Relaxed structures: NbSSe

Sheets with different numbers of (0001) layers were taken from layered NbSSe, stacked as in the bulk. Indices refer to the conventional cell of the ordered crystal (R3m). Each sheet stands free in vacuum, and its atoms and in-plane lattice relaxed.

NbSSe (R3m), relaxed in PBE+D3(BJ) (VASP):
{"group": "R3m", "cell": {"a": 3.36, "c": 18.118}, "sites": [["Nb", "3a", 0, 0, 0.6717], ["S", "3a", 0, 0, 0.4215], ["Se", "3a", 0, 0, 0.2425]]}

A sheet of NbSSe (R3m), 1 layer, relaxed in PBE+D3(BJ) (VASP):
3
Lattice="3.3735 0 0 -1.6868 2.9215 0 0 0 16.2439" pbc="T T F"
Se 0 1.948 6.5
Nb 1.687 0.974 8.236
S 0 1.948 9.744

A sheet of NbSSe (R3m), 2 layers, relaxed in PBE+D3(BJ) (VASP):
6
Lattice="3.3667 0 0 -1.6834 2.9157 0 0 0 22.283" pbc="T T F"
Se 0 1.944 6.482
Nb 1.683 0.972 8.223
S 0 1.944 9.728
Se 0 0 12.557
Nb 0 1.944 14.289
S 0 0 15.8

A sheet of NbSSe (R3m), 3 layers, relaxed in PBE+D3(BJ) (VASP):
9
Lattice="3.3643 0 0 -1.6821 2.9136 0 0 0 28.3221" pbc="T T F"
Se 0 1.942 6.472
Nb 1.682 0.971 8.215
S 0 1.942 9.721
Se 0 0 12.541
Nb 0 1.942 14.277
S 0 0 15.782
Se 1.682 0.971 18.602
Nb 0 0 20.335
S 1.682 0.971 21.848

A sheet of NbSSe (R3m), 4 layers, relaxed in PBE+D3(BJ) (VASP):
12
Lattice="3.3631 0 0 -1.6816 2.9125 0 0 0 34.3613" pbc="T T F"
Se 0 1.942 6.466
Nb 1.682 0.971 8.21
S 0 1.942 9.716
Se 0 0 12.535
Nb 0 1.942 14.272
S 0 0 15.778
Se 1.682 0.971 18.587
Nb 0 0 20.322
S 1.682 0.971 21.828
Se 0 1.942 24.645
Nb 1.682 0.971 26.378
S 0 1.942 27.891
